Relaxed structures: Y3Sc2AlN6

The amount of C in Y3Sc2AlN6 was varied, by putting it in place of one N atom (site 2 of 6) in cells of 36 and 12 atoms. In each cell the atoms and the lattice relaxed.

C substituting for N (site 2 of 6) in Y3Sc2AlN6 (P3m1), 5.56% C, spin-polarized, relaxed in r2SCAN (VASP):
{"group": "P31m", "cell": {"a": 5.704, "c": 16.083}, "sites": [["Al", "1a", 0, 0, 0.9959], ["Al", "2b", "1/3", "2/3", 0.9951], ["C", "1a", 0, 0, 0.246], ["N", "1a", 0, 0, 0.7479], ["N", "2b", "1/3", "2/3", 0.2456], ["N", "2b", "1/3", "2/3", 0.7479], ["N", "3c", 0, 0.3331, 0.588], ["N", "3c", 0, 0.3332, 0.064], ["N", "3c", 0, 0.6661, 0.4282], ["N", "3c", 0, 0.6664, 0.9263], ["Sc", "1a", 0, 0, 0.5077], ["Sc", "2b", "1/3", "2/3", 0.5081], ["Sc", "3c", 0, 0.6667, 0.6676], ["Y", "3c", 0, 0.3332, 0.8377], ["Y", "3c", 0, 0.3377, 0.3378], ["Y", "3c", 0, 0.6625, 0.1532]]}

C substituting for N (site 2 of 6) in Y3Sc2AlN6 (P3m1), 5.56% C, spin-polarized, relaxed in PBE (VASP):
{"group": "P31m", "cell": {"a": 5.722, "c": 16.112}, "sites": [["Al", "1a", 0, 0, 0.9958], ["Al", "2b", "1/3", "2/3", 0.9952], ["C", "1a", 0, 0, 0.2463], ["N", "1a", 0, 0, 0.7478], ["N", "2b", "1/3", "2/3", 0.2458], ["N", "2b", "1/3", "2/3", 0.7478], ["N", "3c", 0, 0.333, 0.5879], ["N", "3c", 0, 0.3335, 0.0646], ["N", "3c", 0, 0.6659, 0.4281], ["N", "3c", 0, 0.6665, 0.926], ["Sc", "1a", 0, 0, 0.5078], ["Sc", "2b", "1/3", "2/3", 0.508], ["Sc", "3c", 0, 0.6667, 0.6675], ["Y", "3c", 0, 0.3332, 0.8375], ["Y", "3c", 0, 0.3373, 0.3378], ["Y", "3c", 0, 0.6631, 0.1535]]}
